Relaxed structures: YSc3AlN5

In YSc3AlN5, every Al atom was replaced by B or In. Each began in the structure of YSc3AlN5, and the atoms and the lattice relaxed within its symmetry.

YSc3AlN5 (Imm2), unstable to distortion according to a learned potential, relaxed in r2SCAN (VASP):
{"group": "Imm2", "cell": {"a": 3.177, "b": 4.578, "c": 15.936}, "sites": [["Al", "2a", 0, 0, 0.1965], ["N", "2b", 0, 0.5, 0.1925], ["N", "2b", 0, 0.5, 0.4077], ["N", "2b", 0, 0.5, 0.6086], ["N", "2b", 0, 0.5, 0.7924], ["N", "2b", 0, 0.5, 0.9988], ["Sc", "2a", 0, 0, 0.0042], ["Sc", "2a", 0, 0, 0.4019], ["Sc", "2a", 0, 0, 0.6004], ["Y", "2a", 0, 0, 0.797]]}

YSc3AlN5 (Imm2), unstable to distortion according to a learned potential, relaxed in BEEF-vdW (VASP):
{"group": "Imm2", "cell": {"a": 3.19, "b": 4.597, "c": 15.994}, "sites": [["Al", "2a", 0, 0, 0.1964], ["N", "2b", 0, 0.5, 0.1924], ["N", "2b", 0, 0.5, 0.4077], ["N", "2b", 0, 0.5, 0.6083], ["N", "2b", 0, 0.5, 0.7931], ["N", "2b", 0, 0.5, 0.9989], ["Sc", "2a", 0, 0, 0.004], ["Sc", "2a", 0, 0, 0.4021], ["Sc", "2a", 0, 0, 0.6002], ["Y", "2a", 0, 0, 0.797]]}

YSc3BN5 (Imm2), unstable to distortion according to a learned potential, relaxed in PBEsol (VASP):
{"group": "Imm2", "cell": {"a": 3.099, "b": 4.357, "c": 16.992}, "sites": [["B", "2a", 0, 0, 0.1571], ["N", "2b", 0, 0.5, 0.0108], ["N", "2b", 0, 0.5, 0.1896], ["N", "2b", 0, 0.5, 0.4122], ["N", "2b", 0, 0.5, 0.624], ["N", "2b", 0, 0.5, 0.8232], ["Sc", "2a", 0, 0, 0.402], ["Sc", "2a", 0, 0, 0.5998], ["Sc", "2a", 0, 0, 0.9909], ["Y", "2a", 0, 0, 0.7905]]}

YSc3BN5 (Imm2), unstable to distortion according to a learned potential, relaxed in BEEF-vdW (VASP):
{"group": "Imm2", "cell": {"a": 3.133, "b": 4.404, "c": 17.295}, "sites": [["B", "2a", 0, 0, 0.1563], ["N", "2b", 0, 0.5, 0.0119], ["N", "2b", 0, 0.5, 0.19], ["N", "2b", 0, 0.5, 0.4126], ["N", "2b", 0, 0.5, 0.6237], ["N", "2b", 0, 0.5, 0.8241], ["Sc", "2a", 0, 0, 0.4015], ["Sc", "2a", 0, 0, 0.6001], ["Sc", "2a", 0, 0, 0.9898], ["Y", "2a", 0, 0, 0.79]]}

YSc3InN5 (Imm2), relaxed in r2SCAN (VASP):
{"group": "Imm2", "cell": {"a": 3.269, "b": 4.632, "c": 16.339}, "sites": [["In", "2a", 0, 0, 0.1972], ["N", "2b", 0, 0.5, 0.0007], ["N", "2b", 0, 0.5, 0.1928], ["N", "2b", 0, 0.5, 0.4056], ["N", "2b", 0, 0.5, 0.5959], ["N", "2b", 0, 0.5, 0.8067], ["Sc", "2a", 0, 0, 0.001], ["Sc", "2a", 0, 0, 0.4037], ["Sc", "2a", 0, 0, 0.5968], ["Y", "2a", 0, 0, 0.7995]]}

YSc3InN5 (Imm2), relaxed in BEEF-vdW (VASP):
{"group": "Imm2", "cell": {"a": 3.286, "b": 4.651, "c": 16.433}, "sites": [["In", "2a", 0, 0, 0.197], ["N", "2b", 0, 0.5, 0.001], ["N", "2b", 0, 0.5, 0.1928], ["N", "2b", 0, 0.5, 0.4055], ["N", "2b", 0, 0.5, 0.5947], ["N", "2b", 0, 0.5, 0.8084], ["Sc", "2a", 0, 0, 0.0006], ["Sc", "2a", 0, 0, 0.4039], ["Sc", "2a", 0, 0, 0.5964], ["Y", "2a", 0, 0, 0.7997]]}
